Relaxed structures: BaSnHf2O6

Biaxial strain was applied to BaSnHf2O6 in the (001) plane. Positive strain is tensile. Indices refer to the conventional cell of the ordered crystal (Pmm2). The atoms and the rest of the lattice relaxed, so that the only stress is the imposed one.

BaSnHf2O6 (Pmm2), -0.8% biaxial strain in the (001) plane, relaxed in r2SCAN (VASP):
{"group": "Pmm2", "cell": {"a": 4.111, "b": 8.219, "c": 4.194}, "sites": [["Ba", "1c", 0.5, 0, 0.417], ["Hf", "2g", 0, 0.2505, 0.912], ["O", "1a", 0, 0, 0.9368], ["O", "1b", 0, 0.5, 0.9997], ["O", "2g", 0, 0.2352, 0.4381], ["O", "2h", 0.5, 0.2645, 0.9682], ["Sn", "1d", 0.5, 0.5, 0.2898]]}

BaSnHf2O6 (Pmm2), -0.8% biaxial strain in the (001) plane, relaxed in PBEsol (VASP):
{"group": "Pmm2", "cell": {"a": 4.094, "b": 8.187, "c": 4.177}, "sites": [["Ba", "1c", 0.5, 0, 0.4144], ["Hf", "2g", 0, 0.2505, 0.9122], ["O", "1a", 0, 0, 0.9369], ["O", "1b", 0, 0.5, 0.9995], ["O", "2g", 0, 0.2354, 0.4358], ["O", "2h", 0.5, 0.2629, 0.968], ["Sn", "1d", 0.5, 0.5, 0.2974]]}

BaSnHf2O6 (Pmm2), +0.8% biaxial strain in the (001) plane, relaxed in r2SCAN (VASP):
{"group": "Pmm2", "cell": {"a": 4.177, "b": 8.352, "c": 4.141}, "sites": [["Ba", "1c", 0.5, 0, 0.4235], ["Hf", "2g", 0, 0.2498, 0.9201], ["O", "1a", 0, 0, 0.9367], ["O", "1b", 0, 0.5, 0.9934], ["O", "2g", 0, 0.2333, 0.4382], ["O", "2h", 0.5, 0.2641, 0.9649], ["Sn", "1d", 0.5, 0.5, 0.2801]]}

BaSnHf2O6 (Pmm2), +0.8% biaxial strain in the (001) plane, relaxed in PBEsol (VASP):
{"group": "Pmm2", "cell": {"a": 4.16, "b": 8.319, "c": 4.128}, "sites": [["Ba", "1c", 0.5, 0, 0.4213], ["Hf", "2g", 0, 0.2496, 0.9202], ["O", "1a", 0, 0, 0.9367], ["O", "1b", 0, 0.5, 0.993], ["O", "2g", 0, 0.2332, 0.4365], ["O", "2h", 0.5, 0.2625, 0.9643], ["Sn", "1d", 0.5, 0.5, 0.287]]}

BaSnHf2O6 (Pmm2), +1.6% biaxial strain in the (001) plane, relaxed in r2SCAN (VASP):
{"group": "Pmm2", "cell": {"a": 4.21, "b": 8.418, "c": 4.121}, "sites": [["Ba", "1c", 0.5, 0, 0.4259], ["Hf", "2g", 0, 0.2494, 0.9232], ["O", "1a", 0, 0, 0.937], ["O", "1b", 0, 0.5, 0.9911], ["O", "2g", 0, 0.2324, 0.4385], ["O", "2h", 0.5, 0.264, 0.9638], ["Sn", "1d", 0.5, 0.5, 0.2749]]}

BaSnHf2O6 (Pmm2), +1.6% biaxial strain in the (001) plane, relaxed in PBEsol (VASP):
{"group": "Pmm2", "cell": {"a": 4.193, "b": 8.385, "c": 4.109}, "sites": [["Ba", "1c", 0.5, 0, 0.4238], ["Hf", "2g", 0, 0.2493, 0.9234], ["O", "1a", 0, 0, 0.9369], ["O", "1b", 0, 0.5, 0.9906], ["O", "2g", 0, 0.232, 0.4371], ["O", "2h", 0.5, 0.2624, 0.9632], ["Sn", "1d", 0.5, 0.5, 0.2814]]}

BaSnHf2O6 (Pmm2), +1.6% biaxial strain in the (001) plane, other dimensions held, relaxed in r2SCAN (VASP):
{"group": "Pmm2", "cell": {"a": 4.21, "b": 8.418, "c": 4.165}, "sites": [["Ba", "1c", 0.5, 0, 0.4239], ["Hf", "2g", 0, 0.2492, 0.9211], ["O", "1a", 0, 0, 0.9382], ["O", "1b", 0, 0.5, 0.9916], ["O", "2g", 0, 0.2328, 0.4405], ["O", "2h", 0.5, 0.2637, 0.965], ["Sn", "1d", 0.5, 0.5, 0.2732]]}

BaSnHf2O6 (Pmm2), +1.6% biaxial strain in the (001) plane, other dimensions held, relaxed in PBEsol (VASP):
{"group": "Pmm2", "cell": {"a": 4.193, "b": 8.385, "c": 4.151}, "sites": [["Ba", "1c", 0.5, 0, 0.4218], ["Hf", "2g", 0, 0.2491, 0.9216], ["O", "1a", 0, 0, 0.9381], ["O", "1b", 0, 0.5, 0.991], ["O", "2g", 0, 0.2326, 0.4387], ["O", "2h", 0.5, 0.262, 0.9644], ["Sn", "1d", 0.5, 0.5, 0.2797]]}
